Relaxed structures from a DFT study of interstitial O in GaAs (F-43m)

They can include metastable forms and reference structures, such as a clean host or a free molecule. Learned potentials proposed many of the starting structures, and made any amorphous part.

A periodic cell (As27Ga27O, charge -2), relaxed in r2SCAN:
55
Lattice="-8.502 0 8.502 0 8.502 8.502 -8.502 8.502 0" pbc="T T T"
Ga -0.017 0.014 0.018
Ga -2.847 2.845 0.051
Ga -5.692 5.685 0.055
Ga -2.84 0.064 2.844
Ga -5.686 2.846 2.848
Ga -0.051 2.845 2.85
Ga -8.475 5.689 2.842
Ga -5.689 8.486 2.845
Ga -2.852 5.676 2.854
As -4.264 4.254 4.271
As -7.103 7.107 4.277
As -9.918 9.922 4.281
Ga -5.692 0.063 5.694
Ga -8.484 2.844 5.689
Ga -5.68 5.678 5.683
Ga -0.054 5.686 5.696
Ga -2.844 8.489 5.69
Ga -11.345 11.346 5.689
Ga -8.521 8.501 5.771
As -10.012 7.016 7.023
As -7.039 9.977 7.043
As -7.106 4.273 7.11
As -4.272 7.107 7.106
As -12.755 9.922 7.117
As -9.916 12.752 7.118
Ga -5.687 2.841 8.484
Ga -2.838 5.688 8.476
Ga -8.515 5.77 8.522
Ga -11.27 8.498 8.515
Ga -5.767 8.501 8.525
Ga -8.511 11.254 8.517
As -12.762 12.768 9.807
As -9.928 4.273 9.931
As -12.761 7.102 9.933
As -15.601 9.939 9.941
As -4.276 9.925 9.923
As -7.112 12.755 9.923
As -9.936 15.599 9.94
As -7.012 7.01 10.022
As -9.982 9.973 9.989
Ga -8.509 8.496 11.273
Ga -11.547 11.558 11.546
Ga -13.954 13.967 11.577
As -9.93 7.103 12.766
As -12.764 9.819 12.764
As -7.113 9.925 12.759
As -15.725 12.771 12.774
O -12.763 12.773 12.763
As -9.808 12.77 12.764
As -12.768 15.745 12.771
Ga -13.965 11.572 13.966
Ga -11.576 13.971 13.956
As -9.937 9.939 15.603
As -15.599 15.598 15.604
As -12.769 12.772 15.725

A periodic cell (As27Ga27O), relaxed in r2SCAN:
55
Lattice="-8.502 0 8.502 0 8.502 8.502 -8.502 8.502 0" pbc="T T T"
O -8.125 9.899 2.423
Ga -2.781 0.053 2.826
Ga -5.649 2.844 2.821
Ga -2.796 5.621 2.83
Ga -8.466 5.697 2.798
Ga -0.244 2.992 3.079
As -7.061 7.14 4.2
As -4.26 4.262 4.263
As -10.079 9.969 4.416
Ga -8.48 2.842 5.639
Ga -11.31 5.671 5.639
Ga -5.676 5.722 5.634
Ga -8.492 8.552 5.62
Ga -8.499 14.118 5.626
Ga -2.971 2.846 5.802
As -9.891 7.104 7.044
As -7.089 4.295 7.051
As -4.231 7.101 7.07
As -7.07 9.932 7.062
As -9.933 12.762 7.093
As -12.844 9.89 7.171
Ga -11.289 2.812 8.485
Ga -5.689 2.944 8.521
Ga -8.489 5.705 8.482
Ga -2.796 5.722 8.514
Ga -11.308 8.484 8.485
Ga -5.643 8.527 8.479
Ga -8.494 11.344 8.482
As -15.354 9.646 9.69
As -9.894 4.261 9.886
As -12.655 6.982 9.876
As -7.061 7.106 9.896
As -9.905 9.918 9.898
As -4.224 9.932 9.906
As -12.718 12.796 9.924
As -7.064 12.753 9.896
As -9.862 15.646 9.898
Ga -5.65 5.703 11.321
Ga -14.009 8.399 11.28
Ga -8.486 8.505 11.317
Ga -11.308 11.345 11.315
As -9.893 7.067 12.729
As -12.713 9.902 12.711
As -7.064 9.919 12.734
As -15.549 12.754 12.73
As -9.882 12.774 12.718
As -12.712 15.605 12.721
Ga -11.307 8.495 14.145
Ga -5.657 8.481 14.134
Ga -14.146 11.312 14.131
As -12.702 12.713 15.543
As -15.542 15.478 15.488
As -9.871 9.903 15.552
Ga -16.938 16.9 16.84
Ga -14.125 14.119 16.962

A periodic cell (As27Ga27O), relaxed in r2SCAN:
55
Lattice="-8.502 0 8.502 0 8.502 8.502 -8.502 8.502 0" pbc="T T T"
Ga -8.497 11.313 2.815
Ga -2.829 5.607 2.872
Ga -5.868 8.439 2.993
As -9.935 9.927 4.242
As -4.286 4.257 4.263
As -7.242 7.054 4.39
Ga -2.834 2.889 5.619
Ga -2.866 8.499 5.647
Ga -5.712 5.651 5.703
Ga -8.598 8.522 5.748
As -12.753 9.986 6.976
As -7.109 4.213 7.115
As -9.971 7.057 7.124
As -4.275 7.086 7.077
As -7.092 9.943 7.073
As -9.91 12.792 7.051
Ga -11.146 8.783 8.319
Ga -8.512 5.653 8.52
Ga -2.846 5.671 8.481
Ga -5.688 8.514 8.488
Ga -0.022 8.505 8.491
Ga -14.154 11.29 8.499
Ga -2.857 11.338 8.485
Ga -8.423 11.449 8.477
O -12.276 8.386 9.718
As -9.933 4.228 9.919
As -7.094 7.088 9.907
As -15.585 9.878 9.921
As -4.272 9.929 9.911
As -9.794 10.051 9.875
As -12.76 12.739 9.893
As -7.07 12.822 9.934
As -9.941 15.59 9.908
As -13.044 6.87 10.205
Ga -5.675 5.657 11.307
Ga -8.517 8.525 11.291
Ga -2.851 8.511 11.323
Ga -11.361 11.289 11.283
Ga -5.685 11.349 11.325
Ga -8.561 14.17 11.352
As -9.94 7.106 12.713
As -12.789 9.875 12.709
As -7.107 9.932 12.729
As -15.592 12.75 12.726
As -9.971 12.72 12.735
As -12.771 15.587 12.728
Ga -8.507 5.695 14.119
Ga -5.673 8.523 14.13
Ga -14.169 11.319 14.128
Ga -11.365 14.168 14.143
Ga -8.528 11.338 14.159
As -9.946 9.912 15.572
As -12.773 12.75 15.558
As -15.603 15.616 15.55
Ga -14.204 14.178 16.936

A periodic cell (As64Ga64O, charge -2), relaxed in r2SCAN:
129
Lattice="-11.336 0 11.336 0 11.336 11.336 -11.336 11.336 0" pbc="T T T"
Ga -5.659 5.659 0.04
Ga -8.517 8.514 0.043
Ga -2.837 0 2.835
As -4.249 4.251 4.249
As -7.085 7.085 4.246
As -9.92 9.92 4.249
As -12.753 12.753 4.256
Ga -5.655 0.05 5.655
Ga -5.668 5.668 5.668
Ga -0.042 5.658 5.659
Ga -14.126 8.513 5.654
Ga -8.502 8.502 5.667
Ga -11.333 11.338 5.68
Ga -8.512 14.13 5.658
Ga -14.168 14.173 5.68
As -7.085 4.247 7.084
As -9.922 7.085 7.084
As -4.247 7.085 7.084
As -12.751 9.936 7.09
As -7.085 9.921 7.085
As -15.567 12.756 7.094
As -9.934 12.755 7.095
As -12.752 15.57 7.095
Ga -8.514 0.049 8.514
Ga -14.129 5.659 8.511
Ga -8.502 5.668 8.501
Ga -11.342 8.505 8.503
Ga -5.667 8.502 8.502
Ga -0.046 8.513 8.516
Ga -14.201 11.302 8.55
Ga -8.504 11.341 8.503
Ga -5.659 14.13 8.51
Ga -17.001 14.165 8.505
Ga -14.165 17.001 8.505
Ga -11.305 14.201 8.554
As -15.666 9.835 9.838
As -9.835 15.666 9.836
As -9.92 4.251 9.92
As -12.752 7.094 9.934
As -7.085 7.085 9.922
As -9.921 9.921 9.921
As -4.249 9.92 9.92
As -12.753 12.75 9.912
As -18.411 12.756 9.938
As -7.096 12.755 9.934
As -15.582 15.582 9.924
As -12.754 18.409 9.938
Ga -11.334 -0.001 11.333
Ga -11.337 5.681 11.336
Ga -14.2 8.549 11.305
Ga -8.504 8.504 11.341
Ga -16.956 11.302 11.304
Ga -11.344 11.343 11.344
Ga -5.681 11.339 11.333
Ga -19.825 14.173 11.337
Ga -14.159 14.158 11.346
Ga -8.553 14.201 11.306
Ga -11.304 16.949 11.303
Ga -17.001 17.002 11.34
Ga -14.169 19.825 11.336
As -7.09 9.935 12.75
As -12.753 4.253 12.752
As -15.572 7.093 12.753
As -9.935 7.092 12.751
As -18.415 9.935 12.754
As -12.752 9.913 12.753
As -21.249 12.754 12.752
As -15.593 12.75 12.751
As -9.913 12.75 12.754
As -4.256 12.755 12.752
As -18.41 15.571 12.753
As -12.754 15.593 12.754
As -7.095 15.573 12.752
As -15.567 18.41 12.751
As -9.938 18.41 12.752
As -12.753 21.252 12.753
Ga -8.511 5.658 14.128
Ga -5.654 8.512 14.125
Ga -14.17 5.681 14.168
Ga -17.002 8.505 14.164
Ga -11.306 8.548 14.2
Ga -19.825 11.338 14.171
Ga -14.161 11.344 14.161
Ga -8.549 11.303 14.201
Ga -22.669 14.172 14.173
Ga -16.954 14.2 14.2
Ga -11.346 14.159 14.159
Ga -5.681 14.174 14.167
Ga -14.203 16.952 14.204
Ga -8.506 17.002 14.165
Ga -11.336 19.825 14.168
As -18.42 18.424 15.454
As -12.755 7.092 15.571
As -15.584 9.922 15.584
As -18.411 12.754 15.571
As -12.752 12.751 15.592
As -7.093 12.757 15.566
As -21.253 15.59 15.588
As -9.924 15.582 15.582
As -12.752 18.411 15.568
As -15.588 21.256 15.587
As -9.839 9.836 15.665
As -15.67 15.665 15.671
Ga -14.165 8.504 17.002
Ga -17.002 11.341 17.002
Ga -11.305 11.302 16.956
Ga -14.199 14.2 16.954
Ga -8.505 14.164 17
Ga -11.341 17.002 17
Ga -17.218 17.224 17.218
Ga -19.612 19.62 17.23
As -12.756 9.936 18.414
As -15.572 12.754 18.41
As -9.939 12.757 18.412
As -18.421 15.461 18.42
As -12.753 15.573 18.41
As -21.39 18.425 18.421
O -18.425 18.435 18.422
As -15.455 18.425 18.419
As -18.421 21.4 18.419
Ga -19.618 17.232 19.616
Ga -17.231 19.621 19.611
Ga -14.172 11.338 19.825
Ga -11.338 14.173 19.825
As -12.753 12.754 21.249
As -15.59 15.59 21.251
As -21.255 21.256 21.252
As -18.422 18.425 21.388
Ga -14.174 14.173 22.667

A periodic cell (As64Ga64O), relaxed in r2SCAN:
129
Lattice="-11.336 0 11.336 0 11.336 11.336 -11.336 11.336 0" pbc="T T T"
Ga -2.823 2.808 0.019
O -10.922 12.791 2.384
Ga -11.33 8.51 2.828
Ga -5.678 2.833 2.85
Ga -2.86 5.665 2.855
Ga -5.633 8.432 2.855
Ga -14.153 11.372 2.858
Ga -0.263 2.991 3.094
As -9.926 9.954 4.229
As -4.286 4.259 4.284
As -7.11 7.082 4.269
As -12.931 12.799 4.428
Ga -11.337 5.669 5.667
Ga -5.703 5.672 5.693
Ga -8.53 8.527 5.659
Ga -2.848 8.492 5.683
Ga -5.674 11.324 5.672
Ga -11.363 11.372 5.652
Ga -8.52 14.143 5.659
Ga -11.357 16.997 5.691
Ga -2.974 2.856 5.808
As -7.109 4.243 7.109
As -9.927 7.095 7.082
As -4.268 7.079 7.101
As -12.753 9.92 7.079
As -7.097 9.916 7.091
As -9.935 12.751 7.092
As -12.786 15.594 7.12
As -15.672 12.729 7.169
Ga -8.519 5.681 8.507
Ga -11.348 8.503 8.502
Ga -5.678 8.503 8.512
Ga -14.173 11.323 8.507
Ga -8.511 11.335 8.505
Ga -2.835 11.324 8.509
Ga -11.352 14.168 8.512
Ga -5.667 14.151 8.5
Ga -14.196 17.007 8.535
Ga -8.5 16.968 8.489
Ga -11.357 19.764 8.463
Ga -17.06 14.161 8.556
As -9.941 4.266 9.923
As -12.762 7.084 9.919
As -7.096 7.087 9.929
As -15.584 9.898 9.914
As -9.928 9.916 9.921
As -4.257 9.916 9.93
As -12.763 12.745 9.926
As -7.09 12.747 9.925
As -15.613 15.578 9.942
As -9.924 15.577 9.923
As -12.771 18.417 9.941
As -18.454 12.724 9.951
Ga -8.499 2.886 11.332
Ga -14.178 8.487 11.347
Ga -8.508 8.509 11.342
Ga -16.99 11.311 11.335
Ga -11.344 11.329 11.342
Ga -5.67 11.335 11.345
Ga -14.18 14.163 11.344
Ga -8.509 14.161 11.342
Ga -11.342 16.995 11.339
Ga -5.655 16.967 11.333
Ga -8.483 19.774 11.317
Ga -11.349 5.683 11.35
Ga -5.672 5.682 11.352
Ga -14.161 19.862 11.363
As -21.017 12.432 12.511
As -18.329 9.797 12.721
As -12.787 4.282 12.76
As -15.582 7.05 12.754
As -9.927 7.093 12.761
As -12.762 9.909 12.758
As -7.087 9.916 12.762
As -15.592 12.74 12.757
As -9.926 12.744 12.758
As -4.257 12.752 12.769
As -18.424 15.601 12.773
As -12.757 15.577 12.758
As -7.09 15.577 12.757
As -15.584 18.431 12.761
As -9.921 18.408 12.755
As -12.729 21.288 12.759
Ga -19.694 11.201 14.137
Ga -8.516 5.681 14.18
Ga -11.352 8.495 14.185
Ga -14.178 11.322 14.178
Ga -8.509 11.329 14.177
Ga -17.006 14.16 14.173
Ga -11.342 14.16 14.176
Ga -14.17 17.004 14.17
Ga -8.506 16.995 14.175
Ga -17.004 19.839 14.182
As -12.767 7.076 15.602
As -15.593 9.901 15.592
As -9.925 9.909 15.594
As -18.423 12.731 15.574
As -12.759 12.741 15.591
As -7.093 12.744 15.596
As -21.26 15.612 15.618
As -15.585 15.58 15.585
As -9.924 15.578 15.591
As -18.422 18.417 15.594
As -12.749 18.423 15.582
As -15.579 21.256 15.585
Ga -11.344 11.322 17.01
Ga -14.173 14.16 17.007
Ga -8.511 14.163 17.012
Ga -17.006 16.991 17.004
Ga -19.848 19.822 17.009
Ga -14.17 19.835 17.003
Ga -17.009 22.658 17.004
As -12.757 9.901 18.426
As -15.585 12.735 18.421
As -9.923 12.739 18.425
As -18.419 15.556 18.405
As -12.751 15.58 18.418
As -21.255 18.383 18.41
As -15.582 18.407 18.416
As -18.417 21.232 18.415
Ga -11.339 14.16 19.839
Ga -14.17 16.991 19.839
Ga -17.001 19.816 19.834
Ga -19.837 22.646 19.821
As -18.402 18.37 21.236
As -21.222 21.129 21.157
As -12.737 12.731 21.259
As -15.571 15.555 21.252
Ga -22.636 22.53 22.522

A periodic cell (As64Ga64O), relaxed in r2SCAN:
129
Lattice="-11.336 0 11.336 0 11.336 11.336 -11.336 11.336 0" pbc="T T T"
Ga -2.841 2.829 0.016
Ga -8.504 8.506 0.012
Ga -11.336 11.342 0.01
Ga -11.331 8.512 2.839
Ga -14.166 11.346 2.843
Ga -5.681 2.833 2.851
Ga -8.521 5.674 2.859
Ga -2.858 5.652 2.889
Ga -5.747 8.515 2.928
Ga -11.335 14.177 2.856
As -12.76 12.787 4.246
As -4.274 4.236 4.295
As -7.134 7.087 4.312
As -9.911 9.934 4.251
Ga -11.317 11.406 5.615
Ga -8.508 2.83 5.678
Ga -5.69 5.667 5.699
Ga -14.149 8.519 5.65
Ga -8.524 8.517 5.703
Ga -2.841 8.506 5.678
Ga -17.006 11.335 5.679
Ga -14.182 14.158 5.698
Ga -11.338 17.005 5.674
As -12.732 10.004 6.989
As -7.097 4.239 7.111
As -9.925 7.069 7.102
As -4.254 7.087 7.094
As -7.067 9.94 7.083
As -15.585 12.726 7.115
As -9.895 12.789 7.072
As -12.755 15.589 7.092
Ga -11.123 8.781 8.33
Ga -11.339 2.831 8.509
Ga -8.497 5.665 8.532
Ga -17.01 8.505 8.515
Ga -5.664 8.513 8.505
Ga -19.839 11.333 8.507
Ga -14.14 11.302 8.518
Ga -2.835 11.345 8.509
Ga -8.401 11.443 8.486
Ga -17.004 14.153 8.515
Ga -11.329 14.173 8.501
Ga -14.171 17.004 8.51
Ga -8.5 17.007 8.507
Ga -11.338 19.841 8.51
O -12.246 8.357 9.716
As -9.917 4.237 9.934
As -7.072 7.088 9.923
As -15.574 9.885 9.94
As -4.249 9.927 9.926
As -9.773 10.052 9.892
As -18.419 12.738 9.933
As -12.745 12.75 9.917
As -7.04 12.817 9.937
As -15.584 15.578 9.922
As -9.919 15.591 9.925
As -12.755 18.424 9.927
As -13.032 6.863 10.227
Ga -8.491 8.522 11.311
Ga -16.992 11.319 11.338
Ga -11.34 11.298 11.303
Ga -5.667 11.346 11.34
Ga -19.83 14.158 11.347
Ga -14.165 14.159 11.337
Ga -16.996 16.999 11.337
Ga -11.337 17.005 11.342
Ga -14.171 19.842 11.343
Ga -11.322 5.59 11.415
Ga -8.523 14.165 11.353
Ga -5.708 16.995 11.368
Ga -14.348 8.447 11.514
As -9.924 7.109 12.735
As -12.77 9.886 12.735
As -12.778 4.222 12.807
As -18.423 9.921 12.769
As -7.086 9.927 12.753
As -15.584 12.747 12.755
As -9.942 12.73 12.751
As -21.262 12.763 12.768
As -4.258 12.755 12.769
As -18.418 15.589 12.753
As -12.75 15.58 12.755
As -7.118 15.578 12.78
As -15.589 18.423 12.756
As -9.921 18.425 12.761
As -12.753 21.262 12.76
As -15.724 7.043 12.904
Ga -8.501 5.691 14.15
Ga -11.35 8.502 14.171
Ga -5.665 8.516 14.166
Ga -19.833 11.348 14.172
Ga -14.158 11.321 14.159
Ga -8.509 11.335 14.172
Ga -16.999 14.171 14.168
Ga -11.337 14.158 14.172
Ga -14.168 17.001 14.163
As -12.759 7.087 15.6
As -15.587 9.928 15.596
As -9.924 9.915 15.589
As -12.757 12.746 15.586
As -7.094 12.747 15.598
As -18.415 12.765 15.591
As -21.247 15.612 15.578
As -15.582 15.59 15.585
As -9.932 15.58 15.6
As -18.417 18.432 15.577
As -12.752 18.423 15.577
As -15.587 21.264 15.59
Ga -8.505 8.498 17.003
Ga -11.34 11.332 17.005
Ga -16.989 11.353 17.007
Ga -19.822 14.205 16.996
Ga -14.169 14.166 17
Ga -16.993 17.023 16.992
Ga -11.352 17.007 17
As -12.756 9.923 18.43
As -9.924 12.748 18.427
As -15.585 12.773 18.435
As -18.401 15.612 18.421
As -12.753 15.584 18.42
As -21.257 18.423 18.428
As -15.584 18.451 18.41
As -18.427 21.25 18.425
Ga -16.983 14.209 19.849
Ga -14.213 16.982 19.8
As -12.755 12.759 21.265
As -15.592 15.602 21.284
As -18.426 18.422 21.266
As -21.257 21.259 21.264

A periodic cell (As27Ga27O), relaxed in HSE06:
55
Lattice="-8.502 0 8.502 0 8.502 8.502 -8.502 8.502 0" pbc="T T T"
O -8.092 9.944 2.388
Ga -2.788 0.048 2.825
Ga -5.65 2.845 2.824
Ga -2.794 5.624 2.838
Ga -8.47 5.691 2.801
Ga -0.231 2.991 3.059
As -7.067 7.139 4.197
As -4.258 4.261 4.266
As -10.067 9.968 4.401
Ga -8.483 2.84 5.643
Ga -5.677 5.721 5.633
Ga -8.493 8.549 5.623
Ga -8.505 14.116 5.622
Ga -2.963 2.841 5.798
As -9.894 7.101 7.04
As -7.089 4.295 7.051
As -4.235 7.1 7.073
As -7.072 9.93 7.069
As -9.933 12.761 7.094
As -12.842 9.886 7.172
Ga -11.3 2.812 8.487
Ga -5.684 2.939 8.517
Ga -8.492 5.703 8.482
Ga -2.797 5.721 8.514
Ga -11.3 8.486 8.486
Ga -5.648 8.519 8.483
Ga -8.491 11.346 8.485
As -15.35 9.635 9.685
As -9.906 4.269 9.88
As -12.648 6.983 9.872
As -7.067 7.102 9.9
As -9.903 9.923 9.902
As -4.234 9.93 9.907
As -12.719 12.797 9.925
As -7.062 12.758 9.897
As -9.862 15.645 9.902
Ga -5.65 5.701 11.324
Ga -14.004 8.392 11.284
Ga -8.486 8.508 11.32
Ga -11.311 11.343 11.318
As -9.894 7.077 12.731
As -12.718 9.904 12.718
As -7.065 9.922 12.737
As -15.545 12.76 12.735
As -9.886 12.768 12.722
As -12.708 15.601 12.725
Ga -5.654 8.481 14.132
Ga -14.15 11.312 14.138
Ga -11.312 14.168 14.143
Ga -11.309 8.498 14.152
As -12.706 12.716 15.545
As -15.539 15.475 15.476
As -9.875 9.906 15.561
Ga -16.94 16.89 16.836
Ga -14.125 14.124 16.96

A periodic cell (As27Ga27O, charge -2), relaxed in HSE06:
55
Lattice="-8.502 0 8.502 0 8.502 8.502 -8.502 8.502 0" pbc="T T T"
Ga -0.015 0.011 0.017
Ga -2.844 2.842 0.053
Ga -5.691 5.686 0.059
Ga -2.839 0.067 2.843
Ga -5.687 2.842 2.846
Ga -0.054 2.841 2.846
Ga -8.471 5.687 2.842
Ga -5.687 8.483 2.846
Ga -2.85 5.678 2.852
As -4.264 4.253 4.271
As -7.107 7.111 4.283
As -9.91 9.916 4.291
Ga -5.691 0.066 5.693
Ga -8.48 2.843 5.689
Ga -5.681 5.679 5.685
Ga -0.06 5.685 5.694
Ga -2.844 8.484 5.689
Ga -11.344 11.342 5.692
Ga -8.517 8.501 5.79
As -10.022 7.006 7.013
As -7.028 9.994 7.032
As -7.112 4.283 7.114
As -4.28 7.112 7.112
As -12.745 9.916 7.125
As -9.912 12.744 7.123
Ga -5.688 2.841 8.479
Ga -2.839 5.686 8.473
Ga -8.515 5.789 8.521
Ga -11.248 8.499 8.517
Ga -5.787 8.5 8.523
Ga -8.513 11.237 8.518
As -12.764 12.769 9.808
As -9.921 4.282 9.924
As -12.753 7.11 9.927
As -15.598 9.937 9.94
As -4.285 9.918 9.915
As -7.117 12.746 9.917
As -9.937 15.597 9.941
As -7.003 7.001 10.033
As -9.997 9.99 10.004
Ga -8.511 8.498 11.252
Ga -11.556 11.566 11.554
Ga -13.952 13.965 11.581
As -9.924 7.11 12.756
As -12.764 9.823 12.767
As -7.119 9.919 12.75
As -15.727 12.77 12.771
O -12.767 12.777 12.766
As -9.81 12.77 12.765
As -12.767 15.744 12.77
Ga -13.964 11.579 13.964
Ga -11.581 13.968 13.955
As -9.936 9.937 15.6
As -15.597 15.597 15.599
As -12.769 12.771 15.728

A periodic cell (As27Ga27O, charge -1, net moment 1 μB), relaxed in HSE06:
55
Lattice="-8.502 0 8.502 0 8.502 8.502 -8.502 8.502 0" pbc="T T T"
Ga -0.011 0.006 0.015
Ga -2.834 2.824 0.056
Ga -5.687 5.7 0.05
Ga -2.844 0.044 2.843
Ga -0.056 2.824 2.837
Ga -8.481 5.692 2.843
Ga -2.846 5.675 2.85
Ga -5.699 8.475 2.829
Ga -5.684 2.838 2.855
As -4.263 4.262 4.269
As -7.105 7.102 4.278
As -9.929 9.916 4.279
Ga -5.688 0.055 5.692
Ga -8.476 2.832 5.694
Ga -2.85 2.838 5.686
Ga -5.685 5.672 5.689
Ga -0.05 5.695 5.69
Ga -8.545 8.48 5.73
Ga -2.829 8.476 5.703
As -10.019 6.999 7.026
As -7.111 4.276 7.114
As -4.277 7.104 7.109
As -12.748 9.917 7.114
As -7.125 9.904 7.131
As -9.935 12.772 7.101
Ga -5.691 2.83 8.476
Ga -2.845 5.691 8.485
Ga -8.514 5.766 8.521
Ga -11.268 8.501 8.505
Ga -8.533 11.361 8.535
Ga -5.736 8.475 8.554
As -12.771 12.764 9.804
As -9.923 4.275 9.926
As -12.748 7.107 9.927
As -15.599 9.933 9.935
As -4.28 9.918 9.93
As -7.094 12.771 9.935
As -9.935 15.596 9.937
As -7.018 6.994 10.033
As -9.976 9.974 9.984
Ga -8.502 8.498 11.276
Ga -11.547 11.576 11.547
Ga -13.975 13.979 11.552
As -9.925 7.107 12.755
As -12.764 9.783 12.766
As -7.111 9.917 12.755
As -15.741 12.762 12.763
O -12.751 12.766 12.755
As -9.803 12.766 12.772
As -12.771 15.723 12.772
Ga -13.872 11.678 13.872
Ga -11.548 13.985 13.975
As -9.93 9.932 15.603
As -15.597 15.597 15.597
As -12.761 12.763 15.745

A periodic cell (As27Ga27O), relaxed in DD-RSH-CAM:
55
Lattice="-8.502 0 8.502 0 8.502 8.502 -8.502 8.502 0" pbc="T T T"
O -8.098 9.933 2.393
Ga -2.782 0.051 2.826
Ga -5.651 2.844 2.823
Ga -2.787 5.614 2.838
Ga -8.469 5.693 2.8
Ga -0.225 2.973 3.053
As -7.065 7.144 4.194
As -4.258 4.26 4.265
As -10.077 9.971 4.412
Ga -8.483 2.841 5.644
Ga -5.675 5.726 5.629
Ga -8.493 8.551 5.617
Ga -8.505 14.106 5.614
Ga -2.98 2.841 5.814
As -7.09 4.303 7.046
As -9.895 7.107 7.036
As -4.236 7.102 7.074
As -7.072 9.931 7.066
As -9.932 12.759 7.093
As -12.863 9.885 7.192
Ga -5.703 2.953 8.536
Ga -8.494 5.707 8.477
Ga -2.791 5.726 8.513
Ga -11.303 8.487 8.486
Ga -5.649 8.522 8.484
Ga -8.491 11.345 8.486
As -15.368 9.648 9.703
As -9.894 4.261 9.875
As -12.644 6.976 9.872
As -7.066 7.101 9.899
As -9.906 9.923 9.902
As -4.231 9.931 9.908
As -12.714 12.804 9.925
As -7.062 12.759 9.896
As -9.858 15.651 9.899
Ga -5.646 5.705 11.326
Ga -14 8.393 11.28
Ga -8.484 8.509 11.318
Ga -11.312 11.344 11.319
As -9.89 7.075 12.726
As -12.715 9.902 12.718
As -7.065 9.923 12.739
As -15.54 12.75 12.724
As -9.884 12.77 12.72
As -12.705 15.607 12.725
Ga -11.307 8.493 14.15
Ga -5.654 8.482 14.135
Ga -14.147 11.309 14.136
Ga -11.311 14.169 14.143
As -12.704 12.713 15.543
As -15.539 15.467 15.471
As -9.876 9.904 15.558
Ga -16.936 16.891 16.832
Ga -11.297 11.311 16.987
Ga -14.124 14.123 16.96

A periodic cell (As27Ga27O, charge -2), relaxed in DD-RSH-CAM:
55
Lattice="-8.502 0 8.502 0 8.502 8.502 -8.502 8.502 0" pbc="T T T"
Ga -0.015 0.011 0.017
Ga -2.841 2.84 0.055
Ga -5.693 5.688 0.06
Ga -2.838 0.068 2.841
Ga -5.687 2.841 2.845
Ga -0.055 2.839 2.844
Ga -8.47 5.689 2.84
Ga -5.689 8.482 2.845
Ga -2.85 5.678 2.852
As -4.264 4.252 4.271
As -7.108 7.113 4.285
As -9.908 9.915 4.293
Ga -5.692 0.067 5.695
Ga -8.479 2.841 5.691
Ga -5.681 5.678 5.685
Ga -0.06 5.687 5.696
Ga -2.843 8.483 5.691
Ga -11.343 11.341 5.693
Ga -8.516 8.499 5.794
As -10.031 6.998 7.003
As -7.021 10.002 7.024
As -7.114 4.285 7.116
As -4.281 7.114 7.113
As -12.743 9.914 7.127
As -9.911 12.743 7.125
Ga -5.69 2.84 8.478
Ga -2.837 5.688 8.473
Ga -8.515 5.794 8.521
Ga -11.244 8.498 8.517
Ga -5.791 8.499 8.523
Ga -8.513 11.234 8.518
As -12.764 12.769 9.804
As -9.92 4.285 9.922
As -12.752 7.112 9.926
As -15.598 9.937 9.939
As -4.288 9.917 9.913
As -7.118 12.745 9.916
As -9.937 15.598 9.941
As -6.994 6.992 10.042
As -10.005 9.998 10.011
Ga -8.511 8.497 11.248
Ga -11.562 11.572 11.561
Ga -13.945 13.957 11.589
As -7.121 9.917 12.748
As -9.924 7.112 12.754
As -12.764 9.819 12.767
As -15.732 12.77 12.771
O -12.767 12.775 12.767
As -9.806 12.77 12.766
As -12.767 15.748 12.77
Ga -11.588 13.96 13.948
Ga -13.958 11.584 13.959
As -9.936 9.937 15.6
As -15.597 15.597 15.599
As -12.768 12.771 15.732

A periodic cell (As27Ga27O, charge -1, net moment 1 μB), relaxed in DD-RSH-CAM:
55
Lattice="-8.502 0 8.502 0 8.502 8.502 -8.502 8.502 0" pbc="T T T"
Ga -0.011 0.02 0.015
Ga -2.832 2.852 0.036
Ga -5.707 5.694 0.048
Ga -2.826 0.105 2.834
Ga -0.023 2.852 2.837
Ga -8.514 5.693 2.838
Ga -2.842 5.667 2.847
Ga -5.687 8.473 2.842
Ga -5.68 2.851 2.851
As -4.262 4.263 4.267
As -7.107 7.089 4.273
As -9.897 9.945 4.284
Ga -5.703 0.107 5.7
Ga -8.517 2.857 5.692
Ga -2.846 2.851 5.681
Ga -5.683 5.668 5.685
Ga -0.031 5.696 5.708
Ga -8.531 8.484 5.741
Ga -2.835 8.473 5.689
As -10.024 7.002 6.999
As -7.117 4.28 7.112
As -4.27 7.092 7.106
As -12.749 9.946 7.128
As -7.063 9.944 7.069
As -9.924 12.757 7.111
Ga -5.694 2.854 8.501
Ga -2.829 5.694 8.5
Ga -8.51 5.789 8.514
Ga -11.292 8.477 8.486
Ga -5.737 8.484 8.538
Ga -8.506 11.293 8.512
As -9.908 4.285 9.918
As -12.755 7.092 9.929
As -15.592 9.93 9.94
As -9.941 9.923 9.944
As -4.278 9.944 9.908
As -12.735 12.747 9.865
As -7.115 12.76 9.939
As -9.94 15.621 9.94
As -6.99 6.995 10.031
Ga -8.482 8.476 11.292
Ga -11.428 11.369 11.415
Ga -13.94 14.014 11.592
As -9.893 12.751 12.739
As -9.919 7.09 12.759
As -12.76 9.826 12.765
As -7.132 9.952 12.753
As -15.673 12.757 12.796
O -12.805 12.831 12.801
As -12.767 15.807 12.768
Ga -11.611 14.018 13.959
Ga -14.065 11.416 14.081
As -9.939 9.931 15.599
As -15.59 15.618 15.599
As -12.792 12.758 15.697
